Relaxed structures: DyFeNi4

In DyFeNi4, every Ni atom was replaced by Mn, Co, Pd or Pt. Each began in the structure of DyFeNi4, and the atoms and the lattice relaxed within its symmetry.

DyFeNi4 (P-6m2), spin-polarized, relaxed in PBEsol (VASP):
{"group": "P-6m2", "cell": {"a": 4.827, "c": 3.908}, "sites": [["Dy", "1e", "2/3", "1/3", 0], ["Fe", "1a", 0, 0, 0], ["Ni", "1c", "1/3", "2/3", 0], ["Ni", "3k", 0.1672, 0.3345, 0.5]]}

DyFePd4 (P-6m2), held on the lattice of DyFeNi4, spin-polarized, relaxed in PBEsol (VASP):
{"group": "P-6m2", "cell": {"a": 4.827, "c": 3.908}, "sites": [["Dy", "1e", "2/3", "1/3", 0], ["Fe", "1a", 0, 0, 0], ["Pd", "1c", "1/3", "2/3", 0], ["Pd", "3k", 0.1642, 0.3284, 0.5]]}
